Relaxed structures: Li2TaO2

In Li2TaO2, a fraction x of the Ta atoms was replaced by Nb. Every composition used one cell of 15 atoms with 3 of these sites, and the atoms and the lattice relaxed.

Li2NbO2 (P-3m1), relaxed in PBEsol (VASP):
{"group": "P-3m1", "cell": {"a": 2.945, "c": 5.882}, "sites": [["Li", "2d", "1/3", "2/3", 0.8677], ["Nb", "1b", 0, 0, 0.5], ["O", "2d", "1/3", "2/3", 0.2391]]}
